Crystal record: Zr2Nb2AlGa (P4mm)

This crystal was modelled from ZrNbGa (P4/nmm) by making a 1 + 1 superlattice of Ga and Al (001) planes (on the ordered crystal's own axes).

Method
VASP relaxed the cell in r2SCAN, with PBE PAW potentials (Al, Ga_d, Zr_sv, Nb_sv), a 450 eV cutoff, Gaussian smearing of 0.1 eV. A copy was also relaxed with PBEsol (VASP), the machine-learned potential PET-MAD-S 1.6 and SG4 (VASP).

Computing times, on virtual CPUs of a shared Intel Xeon server
Method | k-points | One run
r2SCAN (VASP) | 10×10×5 | 3.3 min on 1 CPU
PBEsol (VASP) | 10×10×5 | 80 s on 1 CPU
SG4 (VASP) | 10×10×5 | 96 s on 1 CPU
SCAN (VASP) | 10×10×5 | 4.8 min on 1 CPU
PET-MAD-S 1.6 | n/a | under 1 s on 1 CPU
One run is the wall time to compute the 6-atom cell from scratch, at fixed geometry with those k-points, plus any analysis of its bands, orbitals and charges, which differs between methods.

A machine-learned potential finds that this structure, once disturbed, distorts and gains at least 7 meV per atom. Optical values are for the mean permittivity over polarisations, from direct transitions, broadened by 0.1 eV or more, and lack excitons, local fields and phonons. They have a k-mesh of their own (18×18×10), which can leave them a few per cent off. Free electrons have Gaussian fillings of 0.2 eV here, and an assumed damping of 0.1 eV. In tests on known metals, the reflectance of orange or red light was typically 5 points off, but up to 30 in coloured ones such as copper and gold. In tests on known crystals, the index and extinction at 193 nm were typically 0.1 off, and at times 0.6. SG4 is a GGA for solids, built on the semiclassical atom's expansion to fourth order. The density of states is a broadened average over interpolated bands, and can be 20% or more from the value at the Fermi level itself.

Structure
The crystal is tetragonal (P4mm). Its primitive cell in fractional coordinates:
a, b, c = 3.869, 3.869, 7.676 Å; α, β, γ = 90°, 90°, 90°
Al 0.5 0 0.7356
Ga 0 0.5 0.2654
Zr 0.5 0 0.358
Zr 0 0.5 0.6394
Nb 0 0 0.0008
Nb 0.5 0.5 0.0008

Stability
At 0 K, PET-MAD-S 1.6 finds it unstable against strain.

Properties
Formation energy (eV/atom): r2SCAN gives −0.423, PBEsol gives −0.375, PET-MAD-S 1.6 gives −0.410, SG4 gives −0.385
Volume per atom (Å³): r2SCAN gives 19.15, PBEsol gives 18.67, PET-MAD-S 1.6 gives 19.50, SG4 gives 18.71
Reflectance at 589 nm (%): r2SCAN gives 48.2, PBEsol gives 49.5, SG4 gives 49.2
Refractive index at 589 nm: r2SCAN gives 2.98, PBEsol gives 3.25, SG4 gives 3.24
Extinction coefficient at 193 nm: r2SCAN gives 1.77, PBEsol gives 2.05, SG4 gives 2.04
Density of states within 0.4 eV of E_F (states/eV per atom): r2SCAN gives 0.80, PBEsol gives 0.84, SG4 gives 0.83

It has no band gap in r2SCAN, and the states at the Fermi level are mainly Zr d and Nb d.